Relaxed structures: MnSe

In MnSe, every Se atom was replaced by O, S or Te. Each began in the structure of MnSe, and the atoms and the lattice relaxed within its symmetry.

MnO (Pmc21), spin-polarized, relaxed in PBEsol (GPAW) (doubtful):
{"group": "Pmc2_1", "cell": {"a": 3.332, "b": 5.314, "c": 5.508}, "sites": [["Mn", "2a", 0, 0.3117, 0.0082], ["Mn", "2b", 0.5, 0.1882, 0.508], ["O", "2a", 0, 0.3399, 0.3679], ["O", "2b", 0.5, 0.1602, 0.8679]]}

MnS (Cmc21), spin-polarized, relaxed in PBEsol (GPAW):
{"group": "Cmc2_1", "cell": {"a": 3.823, "b": 6.418, "c": 6.339}, "sites": [["Mn", "4a", 0, 0.3302, 0.9959], ["S", "4a", 0, 0.3328, 0.6281]]}

MnS (Cmc21), held on the lattice of MnSe, spin-polarized, relaxed in PBEsol (GPAW):
{"group": "Cmc2_1", "cell": {"a": 4.06, "b": 6.833, "c": 6.683}, "sites": [["Mn", "4a", 0, 0.3322, 0.502], ["S", "4a", 0, 0.3323, 0.874]]}
